Relaxed structures: CaMg2Bi2

Hydrostatic pressure was applied to CaMg2Bi2. The atoms and the lattice relaxed at each pressure.

CaMg2Bi2 (P-3m1), relaxed in LDA (GPAW):
{"group": "P-3m1", "cell": {"a": 4.675, "c": 7.498}, "sites": [["Bi", "2d", "1/3", "2/3", 0.2372], ["Ca", "1a", 0, 0, 0], ["Mg", "2d", "1/3", "2/3", 0.6296]]}

CaMg2Bi2 (P-3m1), at 1 GPa, relaxed in PBEsol (VASP):
{"group": "P-3m1", "cell": {"a": 4.698, "c": 7.521}, "sites": [["Bi", "2d", "1/3", "2/3", 0.2362], ["Ca", "1a", 0, 0, 0], ["Mg", "2d", "1/3", "2/3", 0.6291]]}

CaMg2Bi2 (P-3m1), at 1 GPa, relaxed in LDA (GPAW):
{"group": "P-3m1", "cell": {"a": 4.644, "c": 7.43}, "sites": [["Bi", "2d", "1/3", "2/3", 0.2361], ["Ca", "1a", 0, 0, 0], ["Mg", "2d", "1/3", "2/3", 0.6297]]}

CaMg2Bi2 (P-3m1), at 2 GPa, relaxed in PBEsol (VASP):
{"group": "P-3m1", "cell": {"a": 4.667, "c": 7.452}, "sites": [["Bi", "2d", "1/3", "2/3", 0.235], ["Ca", "1a", 0, 0, 0], ["Mg", "2d", "1/3", "2/3", 0.6292]]}

CaMg2Bi2 (P-3m1), at 2 GPa, relaxed in LDA (GPAW):
{"group": "P-3m1", "cell": {"a": 4.615, "c": 7.367}, "sites": [["Bi", "2d", "1/3", "2/3", 0.235], ["Ca", "1a", 0, 0, 0], ["Mg", "2d", "1/3", "2/3", 0.6297]]}

CaMg2Bi2 (P-3m1), at 4 GPa, relaxed in PBEsol (VASP):
{"group": "P-3m1", "cell": {"a": 4.612, "c": 7.331}, "sites": [["Bi", "2d", "1/3", "2/3", 0.2329], ["Ca", "1a", 0, 0, 0], ["Mg", "2d", "1/3", "2/3", 0.6294]]}

CaMg2Bi2 (P-3m1), at 4 GPa, relaxed in LDA (GPAW):
{"group": "P-3m1", "cell": {"a": 4.564, "c": 7.257}, "sites": [["Bi", "2d", "1/3", "2/3", 0.2333], ["Ca", "1a", 0, 0, 0], ["Mg", "2d", "1/3", "2/3", 0.6299]]}
